HfZrSn2O8 (C2/m)

HfZrSn2O8 was derived from HfZrTi2O8 (C2/m; itself made from TiO2 by substitution) by replacing Ti by Sn.

PBE: plane-wave DFT (VASP), gave the structure
MACE-MPA-0: machine-learned potential, relaxed for itself

Computing times, on virtual CPUs of a shared server
Method | k-points | One run
PBE (VASP) | 6×6×7 | 4.1 min on 4 CPUs
TPSS (VASP) | 6×6×7 | 5.1 min on 8 CPUs
MACE-MPA-0 | n/a | under 1 s on 1 CPU
One run is the wall time to compute the 12-atom cell from scratch, at fixed geometry with those k-points, plus any analysis of its bands, orbitals and charges, which differs between methods.

Monoclinic, C2/m (No. 12), with a = 9.741 Å, b = 6.465 Å, c = 4.873 Å, β = 90.5°
O 4i (0.348, 0, 0.308), 8j (0.097, 0.248, 0.194), 4i (0.153, 0, 0.696)
Sn 4f (1/4, 1/4, 1/2)
Zr 2b (0, 1/2, 0)
Hf 2a (0, 0, 0)

Hf has 6 O at 2.08 to 2.11 Å; Zr has 6 O at 2.11 to 2.12 Å; Sn has 6 O at 2.10 to 2.11 Å.

Property | Method and value
Band gap (eV) | PBE gives 2.08
Formation energy (eV/atom) | PBE gives −2.557, MACE-MPA-0 gives −2.693
Volume per atom (Å³) | PBE gives 12.79, MACE-MPA-0 gives 12.87
Bulk modulus (GPa) | MACE-MPA-0 gives 185
Harmonic-mean electron mass (m_e) | PBE gives 0.341
Harmonic-mean hole mass (m_e) | PBE gives 1.77

In PBE the gap is direct; the valence edge is mainly O p.

At 0 K, MACE-MPA-0 finds no imaginary vibration in a supercell of 24 atoms.